Relaxed structures: SnSeTe

Films of SnSeTe with (100) faces were cut to different thicknesses. Each has the bulk's composition, and bare surfaces. Indices refer to the conventional cell of the ordered crystal (C2/m). The in-plane lattice was held at the bulk's, and all atoms relaxed.

SnSeTe (C2/m), relaxed in PBEsol:
{"group": "C2/m", "cell": {"a": 13.295, "b": 4.007, "c": 7.069, "beta": 119.31}, "sites": [["Se", "4i", 0.1152, 0.5, 0.9597], ["Sn", "4i", 0.2447, 0.5, 0.7599], ["Te", "4i", 0.0924, 0, 0.4283]]}

The (100) surface of SnSeTe (C2/m), 5.8 Å film, relaxed in PBEsol:
6
Lattice="4.0063 0 0 0 7.0675 0 0 0 16.6959" pbc="T T F"
Te 0 2.587 6.605
Se 2.003 6.054 6.805
Sn 0 0.159 8.296
Sn 2.003 3.821 8.399
Se 0 4.993 9.891
Te 2.003 1.393 10.091

The (100) surface of SnSeTe (C2/m), 11.6 Å film, relaxed in PBEsol (doubtful: the cell's symmetry or starting geometry may have kept it from a lower structure):
12
Lattice="4.0063 0 0 0 7.0675 0 0 0 22.5128" pbc="T T F"
Te 0 2.704 6.497
Se 2.003 6.575 6.759
Sn 2.003 4.235 7.943
Sn 0 0.434 8.459
Se 0 4.813 9.765
Te 2.003 1.658 10.632
Te 2.003 6.302 11.881
Se 0 3.147 12.748
Sn 0 0.458 14.054
Sn 2.003 3.725 14.569
Se 2.003 1.385 15.754
Te 0 5.256 16.016

The (100) surface of SnSeTe (C2/m), 17.5 Å film, relaxed in PBEsol:
18
Lattice="4.0063 0 0 0 7.0675 0 0 0 28.3296" pbc="T T F"
Te 0 2.768 6.679
Se 2.003 6.356 6.887
Sn 0 0.387 8.446
Sn 2.003 4.097 8.359
Se 0 5.163 9.978
Te 2.003 1.667 10.222
Te 2.003 6.507 12.375
Se 0 3.006 12.588
Sn 0 0.772 14.13
Sn 2.003 4.1 14.2
Se 2.003 1.867 15.742
Te 0 5.433 15.954
Te 0 3.206 18.108
Se 2.003 6.777 18.352
Sn 2.003 4.485 19.884
Sn 0 0.776 19.97
Se 0 5.584 21.442
Te 2.003 2.105 21.651
